Relaxed structures: Ta4AlRh11

A second Al atom was put on Rh sites at different distances from the first, in Al-doped TaRh3. All runs used one cell of 16 atoms, in which the atoms and the lattice relaxed.

Ta4AlRh11 (I4/mmm), relaxed in r2SCAN:
{"group": "I4/mmm", "cell": {"a": 7.837, "c": 7.548}, "sites": [["Al", "2a", 0, 0, 0], ["Rh", "2b", 0, 0, 0.5], ["Rh", "4c", 0, 0.5, 0], ["Rh", "16n", 0, 0.249, 0.2436], ["Ta", "8h", 0.2402, 0.2402, 0.5]]}

Ta4AlRh11 (I4/mmm), relaxed in PBEsol:
{"group": "I4/mmm", "cell": {"a": 7.796, "c": 7.527}, "sites": [["Al", "2a", 0, 0, 0], ["Rh", "2b", 0, 0, 0.5], ["Rh", "4c", 0, 0.5, 0], ["Rh", "16n", 0, 0.2492, 0.2442], ["Ta", "8h", 0.2405, 0.2405, 0.5]]}

Ta2AlRh5 (Fmm2), close pair, relaxed in r2SCAN:
{"group": "Fmm2", "cell": {"a": 7.954, "b": 10.925, "c": 10.746}, "sites": [["Al", "8c", 0, 0.1293, 0.13], ["Rh", "8b", 0.25, 0.25, 0.2427], ["Rh", "8c", 0, 0.1214, 0.3685], ["Rh", "8c", 0, 0.1277, 0.6209], ["Rh", "8c", 0, 0.1307, 0.8803], ["Rh", "8d", 0.2445, 0, 0.0114], ["Ta", "8b", 0.25, 0.25, 0.4878], ["Ta", "8d", 0.2299, 0, 0.7585]]}

Ta2AlRh5 (Fmm2), close pair, relaxed in PBEsol:
{"group": "Fmm2", "cell": {"a": 7.908, "b": 10.884, "c": 10.712}, "sites": [["Al", "8c", 0, 0.1294, 0.1298], ["Rh", "8b", 0.25, 0.25, 0.243], ["Rh", "8c", 0, 0.1217, 0.3691], ["Rh", "8c", 0, 0.1272, 0.6211], ["Rh", "8c", 0, 0.1306, 0.8796], ["Rh", "8d", 0.245, 0, 0.0103], ["Ta", "8b", 0.25, 0.25, 0.4885], ["Ta", "8d", 0.2304, 0, 0.7586]]}

Ta2AlRh5 (P4/mmm), far pair, relaxed in r2SCAN:
{"group": "P4/mmm", "cell": {"a": 5.617, "c": 3.691}, "sites": [["Al", "1c", 0.5, 0.5, 0], ["Rh", "1a", 0, 0, 0], ["Rh", "4k", 0.2505, 0.2505, 0.5], ["Ta", "2f", 0, 0.5, 0]]}

Ta2AlRh5 (P4/mmm), far pair, relaxed in PBEsol:
{"group": "P4/mmm", "cell": {"a": 5.585, "c": 3.686}, "sites": [["Al", "1c", 0.5, 0.5, 0], ["Rh", "1a", 0, 0, 0], ["Rh", "4k", 0.2501, 0.2501, 0.5], ["Ta", "2f", 0, 0.5, 0]]}
